Computed properties of Cd3Hg3Se5Te (P3m1)

The starting structure is that of CdSe (P6_3mc), with 1/2 of the Cd replaced by Hg and 1/6 of the Se replaced by Te in one ordered arrangement.

VASP relaxed the cell in r2SCAN, with PBE PAW potentials (Se, Cd, Te, Hg), a 450 eV cutoff, Gaussian smearing of 0.02 eV. A copy was also relaxed with PBEsol (VASP) and the machine-learned potential PET-OMAD-S.

Computing times, on virtual CPUs of a shared server
Method | k-points | One run
r2SCAN (VASP) | 7×7×1 | not given
r2SCAN (GPAW) | 7×7×1 | 95 s on 8 CPUs
PBEsol (VASP) | 7×7×1 | not given
LAK (VASP) | 7×7×1 | not given
PET-OMAD-S | n/a | under 1 s on 1 CPU
One run is the wall time to compute the 12-atom cell from scratch, at fixed geometry with those k-points, plus any analysis of its bands, orbitals and charges, which differs between methods.

The crystal is trigonal (P3m1). Its primitive cell in extended XYZ format, in Å:
12
Lattice="4.4071 0 0 -2.2035 3.8167 0 0 0 21.6144" pbc="T T T"
Se 2.204 1.272 6.464
Se 2.204 1.272 13.527
Se 0 2.544 10.028
Se 2.204 1.272 20.588
Se 0 2.544 17.028
Cd 2.204 1.272 10.857
Cd 0 2.544 14.355
Cd 0 2.544 21.408
Te 0 2.544 2.654
Hg 2.204 1.272 3.801
Hg 0 2.544 7.337
Hg 2.204 1.272 17.888

Method | Formation energy (eV/atom) | Bulk modulus (GPa) | Shear modulus (GPa)
r2SCAN | −0.468 | n/a | n/a
PBEsol | −0.350 | 49 | 14
PET-OMAD-S | −0.355 | 48 | 13

At 0 K, PBEsol finds no imaginary vibration at the zone centre, though PET-OMAD-S finds a vibration that is very soft or unstable.